Relaxed structures: In2S3

A uniaxial stress strained In2S3 along [1-100]. Positive strain is tensile. The atoms and the rest of the lattice relaxed, so that the only stress is the imposed one.

In2S3 (R-3m), -1% uniaxial strain along [1-100], relaxed in PBE+D3(BJ) (VASP):
{"group": "C2/m", "cell": {"a": 6.532, "b": 3.823, "c": 9.077, "beta": 103.82}, "sites": [["In", "4i", 0.1016, 0.5, 0.7982], ["S", "2a", 0, 0, 0], ["S", "4i", 0.2201, 0, 0.6575]]}

In2S3 (R-3m), -1% uniaxial strain along [1-100], relaxed in LDA (CP2K):
{"group": "C2/m", "cell": {"a": 6.46, "b": 3.78, "c": 8.931, "beta": 103.85}, "sites": [["In", "4i", 0.1015, 0.5, 0.7978], ["S", "2a", 0, 0, 0], ["S", "4i", 0.2194, 0, 0.6549]]}

In2S3 (R-3m), +1% uniaxial strain along [1-100], relaxed in PBE+D3(BJ) (VASP):
{"group": "C2/m", "cell": {"a": 6.664, "b": 3.797, "c": 9.04, "beta": 104.25}, "sites": [["In", "4i", 0.0965, 0.5, 0.7975], ["S", "2a", 0, 0, 0], ["S", "4i", 0.218, 0, 0.6576]]}

In2S3 (R-3m), +1% uniaxial strain along [1-100], relaxed in LDA (CP2K):
{"group": "C2/m", "cell": {"a": 6.59, "b": 3.756, "c": 8.888, "beta": 104.35}, "sites": [["In", "4i", 0.0967, 0.5, 0.797], ["S", "2a", 0, 0, 0], ["S", "4i", 0.2173, 0, 0.6547]]}

In2S3 (R-3m), +2% uniaxial strain along [1-100], relaxed in PBE+D3(BJ) (VASP):
{"group": "C2/m", "cell": {"a": 6.73, "b": 3.785, "c": 9.02, "beta": 104.4}, "sites": [["In", "4i", 0.0935, 0.5, 0.7971], ["S", "2a", 0, 0, 0], ["S", "4i", 0.2166, 0, 0.6576]]}

In2S3 (R-3m), +2% uniaxial strain along [1-100], relaxed in LDA (CP2K):
{"group": "C2/m", "cell": {"a": 6.656, "b": 3.745, "c": 8.863, "beta": 104.53}, "sites": [["In", "4i", 0.094, 0.5, 0.7965], ["S", "2a", 0, 0, 0], ["S", "4i", 0.2161, 0, 0.6545]]}

In2S3 (R-3m), +2% uniaxial strain along [1-100], other dimensions held, relaxed in PBE+D3(BJ) (VASP):
{"group": "C2/m", "cell": {"a": 6.73, "b": 3.81, "c": 9.07, "beta": 104.32}, "sites": [["In", "4i", 0.0951, 0.5, 0.7981], ["S", "2a", 0, 0, 0], ["S", "4i", 0.2178, 0, 0.6598]]}

In2S3 (R-3m), +2% uniaxial strain along [1-100], other dimensions held, relaxed in LDA (CP2K):
{"group": "C2/m", "cell": {"a": 6.656, "b": 3.767, "c": 8.922, "beta": 104.4}, "sites": [["In", "4i", 0.0954, 0.5, 0.7976], ["S", "2a", 0, 0, 0], ["S", "4i", 0.2174, 0, 0.6572]]}
